Cu2CoNiO4 (C2/c)

The starting structure is that of Li2CoNiO4 (Imma), with Li replaced by Cu.

VASP relaxed the atoms and the lattice in PBE+U, with PBE PAW potentials (O, Co, Ni_pv, Cu), a 520 eV cutoff, Gaussian smearing of 0.05 eV, U = 3.32 eV on Co d, U = 6.2 eV on Ni d and 6×6×6 k-points along the computed cell's own vectors. The spins are collinear and spin–orbit coupling is left out, so no moment has an orbital part. An atom's moment is the part within a sphere round it, so the atoms' moments needn't add up to the cell's. In a test, such moments on V to Ni lay typically 0.2 to 0.4 μB from measured ordered moments. In a test, a search of spin orders like the one below ended with antiparallel spins for three in four known antiferromagnets, and with parallel ones for seven in eight ferromagnets.

Computing times, on virtual CPUs of a shared Intel Xeon server
Method | k-points | Work | Runs | Total CPU time
PBE+U (VASP) | 6×6×6 | 1 cell of 16 atoms, relaxed | 19 | 40 h
A total includes any relaxation, mostly from another method's geometry, and further runs for band edges, spin states, other properties or references, whose cells and meshes can differ.

The relaxed crystal lies within 0.1 Å of the higher symmetry Imma. In a test of crystals so near a higher symmetry, about one in twenty had stopped over 1 meV per atom short of its minimum. The PBE+U formation energy is against the pure elements, each relaxed by the same method but with no U on Co or Ni. It includes the fitted corrections of Wang et al. (2021) that the Materials Project uses: −0.687 eV for each O, −1.638 eV for each Co and −2.541 eV for each Ni. In a test on known compounds, such values lay typically 0.05 eV per atom from measured enthalpies, and over 0.18 in one case of ten. It doesn't show whether the crystal is stable against other compounds.

The crystal is monoclinic (C2/c). Its 16-atom cell in POSCAR format:
Cu2CoNiO4
1.0
-2.8624 2.8573 4.8962
2.8624 -2.8574 4.8962
2.8721 2.8671 -4.8962
O Co Ni Cu
8 2 2 4
Direct
0.2715 0.7857 0.4829
0.2839 0.3001 0.5144
0.7143 0.2305 0.0144
0.1972 0.2114 0.9829
0.8028 0.7886 0.0171
0.2857 0.7695 0.9856
0.7161 0.6999 0.4856
0.7285 0.2143 0.5171
0.5 0.5 0.5
0.5 0 0
0 0 0
0.5 0 0.5
0 0 0.5
0 0.5 0.5
0.5 0.5 0
0 0.5 0

Spin moments in μB, in the same order of atoms:
PBE+U: −0.01 0.02 −0.02 0.01 0.01 −0.02 0.02 −0.01 2.61 −2.61 1.72 −1.72 −0.49 0.51 −0.51 0.49

Property | Method and value
Net spin moment of the 16-atom cell | PBE+U gives 0.00 μB
Formation energy | PBE+U gives −1.033 eV/atom
Volume | PBE+U gives 10.05 Å³ per atom

In PBE+U the state given has antiparallel spins that cancel, and a gap at the computed k-points. Its spins started with sizes of 0.6 μB on Co, 1 μB on Ni and 1 μB on Cu. The crystal was first relaxed from a start with parallel spins, and two other patterns of signs were then tried at that geometry. The lower lay 36 meV per atom of Co, Cu or Ni below the first state, so it was relaxed in its turn and is the one given. The first had antiparallel spins that don't cancel, with a net moment of 6.00 μB for this cell. An order that wasn't tried may lie lower. The relaxation kept the symmetry of the atoms and their starting spins. Any distortions of under 0.02 Å were then averaged out. The crystal started in the space group Imma and ended in C2/c. That change may belong to this one state at 0 K, and need not be seen in a sample.